Relaxed structures: EuGaAl2As

Films of EuGaAl2As with (11-20) faces were cut to different thicknesses. Each has the bulk's composition, and bare surfaces. Indices refer to the conventional cell of the ordered crystal (P3m1). The in-plane lattice was held at the bulk's, and all atoms relaxed.

The (11-20) surface of EuGaAl2As (P3m1), 4.2 Å film, spin-polarized, relaxed in PBEsol:
10
Lattice="6.9752 0 0 0 7.3199 0 0 0 15.1134" pbc="T T F"
Ga 5.187 6.048 6.116
As 1.803 3.635 6.525
Al 2.671 5.971 6.575
Eu 6.926 1.315 6.706
Al 4.338 3.771 6.97
Al 4.338 0.111 8.143
Eu 6.926 4.975 8.407
Al 2.671 2.311 8.538
As 1.803 7.295 8.589
Ga 5.187 2.388 8.997

The (11-20) surface of EuGaAl2As (P3m1), 6.3 Å film, spin-polarized, relaxed in PBEsol:
15
Lattice="6.9752 0 0 0 7.3199 0 0 0 17.2269" pbc="T T F"
Ga 5.176 6.168 6.172
Eu 0.051 1.23 6.455
As 1.833 3.643 6.508
Al 2.638 6.097 6.496
Al 4.311 3.889 6.906
As 1.729 0.005 8.613
Ga 5.166 2.209 8.613
Al 2.53 2.441 8.613
Eu 6.93 4.825 8.613
Al 4.455 7.024 8.613
Al 4.311 3.889 10.321
As 1.833 3.643 10.719
Al 2.638 6.097 10.731
Eu 0.051 1.23 10.772
Ga 5.176 6.168 11.055

The (11-20) surface of EuGaAl2As (P3m1), 8.5 Å film, spin-polarized, relaxed in PBEsol:
20
Lattice="6.9752 0 0 0 7.3199 0 0 0 19.3403" pbc="T T F"
Ga 5.123 6.19 6.202
As 1.855 3.611 6.523
Eu 0.06 1.214 6.56
Al 2.617 6.073 6.599
Al 4.307 3.89 6.853
Eu 6.899 4.857 8.475
Al 2.636 2.404 8.615
Ga 5.184 2.352 8.637
Al 4.478 7.234 8.551
As 1.718 7.315 8.711
As 1.718 3.655 10.629
Ga 5.184 6.012 10.703
Al 2.636 6.064 10.726
Al 4.478 3.574 10.789
Eu 6.899 1.197 10.866
Al 4.307 0.23 12.488
Al 2.617 2.413 12.742
Eu 0.06 4.874 12.78
As 1.855 7.271 12.818
Ga 5.123 2.53 13.138
